Monoclinic Co7NiGe4 from first principles

The starting structure is that of Co2Ge (P6_3/mmc), with 1/8 of the Co replaced by Ni in one ordered arrangement.

We optimised the atoms and lattice with plane-wave PBEsol in our DFT code, keeping the symmetry. We then ran the hybrid HSE03 (our DFT code) and r2SCAN (VASP) on the result. For comparison we relaxed it with the machine-learned potential SevenNet-l3i5.

Computing times, on virtual CPUs of a shared AMD EPYC server
Method | k-points | One run
PBEsol (our DFT code) | 8×8×8 | 2.2 min on 2 CPUs
r2SCAN (VASP) | 8×8×8 | not given
HSE03 (our DFT code) | 8×8×8 | 4.4 min on 16 CPUs
HSE06 (our DFT code) | 8×8×8 | 3.2 min on 16 CPUs
SevenNet-l3i5 | n/a | under 1 s on 1 CPU
One run is the wall time to compute the 12-atom cell from scratch, at fixed geometry with those k-points, plus any analysis of its bands, orbitals and charges, which differs between methods.

HSE03 tends to make a metal's bands too wide and its moments too large, so a GGA is often nearer to measurement. HSE03 is the screened hybrid HSE with about the range that was first printed for it, which is shorter than HSE06's. The density of states is a broadened average over interpolated bands, and can be 20% or more from the value at the Fermi level itself. Bulk Co7NiGe4 was computed with parallel spins. At its relaxed geometry under PBEsol, the lower of two antiparallel starts ends within 15 meV per magnetic atom, so the true order is left open.

The crystal is monoclinic, C2/m (No. 12), with a = 11.423 Å, b = 3.700 Å, c = 7.401 Å, β = 121.5°. Its sites are Co 4i (0.5984, 0, 0.277), 4i (0.2493, 0, 0.250), 2a (0, 0, 0), 4i (0.0986, 0, 0.778); Ni 2d (0, 1/2, 1/2); Ge 4i (0.1454, 0, 0.497), 4i (0.3558, 0, 0.003).

Formation energy (eV/atom): PBEsol gives −0.187, SevenNet-l3i5 gives −0.178
Spin moment per atom (μB): PBEsol gives 0.20, HSE03 gives 0.87, r2SCAN gives 0.57
Volume per atom (Å³): PBEsol gives 11.12, SevenNet-l3i5 gives 11.68
Bulk modulus (GPa): SevenNet-l3i5 gives 200
Density of states within 0.4 eV of E_F (states/eV per atom): PBEsol gives 1.06, HSE03 gives 0.23, r2SCAN gives 0.77

It has no band gap in PBEsol, and the states at the Fermi level are mainly Co d. It has none in HSE03 either. r2SCAN in our DFT code has no result, as it relaxes the parent to another structure.

At 0 K, SevenNet-l3i5 finds no imaginary vibration in a supercell of 24 atoms.